Relaxed structures: Cu3SbSe4

In Cu3SbSe4, one Cu atom in 24 (site 2 of 2) was replaced by Si or Bi. All runs used one cell of 64 atoms, in which the atoms and the lattice relaxed.

Si substituting for Cu (site 2 of 2) in Cu3SbSe4 (I-42m), 1 in 24, relaxed in r2SCAN:
{"group": "I-4", "cell": {"a": 11.338, "c": 22.781}, "sites": [["Cu", "2b", 0, 0, 0.5], ["Cu", "2c", 0, 0.5, 0.25], ["Cu", "2d", 0, 0.5, 0.75], ["Cu", "4e", 0, 0, 0.2481], ["Cu", "4f", 0, 0.5, 0.0036], ["Cu", "8g", 0.0078, 0.2447, 0.3712], ["Cu", "8g", 0.0131, 0.749, 0.8728], ["Cu", "8g", 0.2433, 0.2462, 0.7525], ["Cu", "8g", 0.2463, 0.7465, 0.4938], ["Sb", "8g", 0.0017, 0.2503, 0.1248], ["Sb", "8g", 0.0025, 0.7513, 0.6241], ["Se", "8g", 0.0943, 0.148, 0.9494], ["Se", "8g", 0.1083, 0.6359, 0.436], ["Se", "8g", 0.114, 0.3663, 0.8103], ["Se", "8g", 0.1167, 0.8699, 0.3081], ["Se", "8g", 0.1181, 0.3696, 0.3064], ["Se", "8g", 0.1184, 0.6285, 0.9423], ["Se", "8g", 0.1202, 0.1367, 0.443], ["Se", "8g", 0.1235, 0.8646, 0.8053], ["Si", "2a", 0, 0, 0]]}

Si substituting for Cu (site 2 of 2) in Cu3SbSe4 (I-42m), 1 in 24, relaxed in PBEsol:
{"group": "I-4", "cell": {"a": 11.247, "c": 22.59}, "sites": [["Cu", "2b", 0, 0, 0.5], ["Cu", "2c", 0, 0.5, 0.25], ["Cu", "2d", 0, 0.5, 0.75], ["Cu", "4e", 0, 0, 0.2488], ["Cu", "4f", 0, 0.5, 0.0031], ["Cu", "8g", 0.0074, 0.2448, 0.3715], ["Cu", "8g", 0.0119, 0.7489, 0.8723], ["Cu", "8g", 0.2441, 0.2462, 0.7524], ["Cu", "8g", 0.247, 0.2529, 0.0057], ["Sb", "8g", 0.0019, 0.7513, 0.6238], ["Sb", "8g", 0.0021, 0.2495, 0.1243], ["Se", "8g", 0.0964, 0.1493, 0.9486], ["Se", "8g", 0.1072, 0.6374, 0.4373], ["Se", "8g", 0.1131, 0.3653, 0.8093], ["Se", "8g", 0.1152, 0.8678, 0.3074], ["Se", "8g", 0.1154, 0.6313, 0.9429], ["Se", "8g", 0.117, 0.3685, 0.3064], ["Se", "8g", 0.1181, 0.1383, 0.4439], ["Se", "8g", 0.1216, 0.8637, 0.8045], ["Si", "2a", 0, 0, 0]]}

Bi substituting for Cu (site 2 of 2) in Cu3SbSe4 (I-42m), 1 in 24, relaxed in r2SCAN:
{"group": "I-4", "cell": {"a": 11.431, "c": 22.734}, "sites": [["Bi", "2a", 0, 0, 0], ["Cu", "2b", 0, 0, 0.5], ["Cu", "2c", 0, 0.5, 0.25], ["Cu", "2d", 0, 0.5, 0.75], ["Cu", "4e", 0, 0, 0.2507], ["Cu", "4f", 0, 0.5, 0.5007], ["Cu", "8g", 0.0001, 0.751, 0.3742], ["Cu", "8g", 0.0051, 0.7425, 0.871], ["Cu", "8g", 0.2414, 0.7576, 0.4967], ["Cu", "8g", 0.2499, 0.75, 0.7502], ["Sb", "8g", 0.0006, 0.2483, 0.6255], ["Sb", "8g", 0.0045, 0.258, 0.1285], ["Se", "8g", 0.1117, 0.6349, 0.4423], ["Se", "8g", 0.1137, 0.1307, 0.4409], ["Se", "8g", 0.1146, 0.3649, 0.3069], ["Se", "8g", 0.1153, 0.8658, 0.8065], ["Se", "8g", 0.1169, 0.8663, 0.3076], ["Se", "8g", 0.1176, 0.632, 0.9412], ["Se", "8g", 0.1187, 0.3699, 0.8068], ["Se", "8g", 0.1364, 0.1569, 0.9323]]}

Bi substituting for Cu (site 2 of 2) in Cu3SbSe4 (I-42m), 1 in 24, relaxed in PBEsol:
{"group": "I-4", "cell": {"a": 11.356, "c": 22.483}, "sites": [["Bi", "2a", 0, 0, 0], ["Cu", "2b", 0, 0, 0.5], ["Cu", "2c", 0, 0.5, 0.25], ["Cu", "2d", 0, 0.5, 0.75], ["Cu", "4e", 0, 0, 0.2507], ["Cu", "4f", 0, 0.5, 0.5007], ["Cu", "8g", 0, 0.2488, 0.3742], ["Cu", "8g", 0.0047, 0.7427, 0.8713], ["Cu", "8g", 0.242, 0.7579, 0.4964], ["Cu", "8g", 0.2497, 0.2502, 0.2497], ["Sb", "8g", 0.0005, 0.2482, 0.6257], ["Sb", "8g", 0.0048, 0.258, 0.1287], ["Se", "8g", 0.1103, 0.6363, 0.443], ["Se", "8g", 0.1123, 0.1323, 0.4417], ["Se", "8g", 0.1129, 0.3633, 0.3062], ["Se", "8g", 0.1136, 0.864, 0.8058], ["Se", "8g", 0.115, 0.8645, 0.3068], ["Se", "8g", 0.1159, 0.6332, 0.9418], ["Se", "8g", 0.1172, 0.3679, 0.806], ["Se", "8g", 0.1367, 0.1589, 0.9324]]}
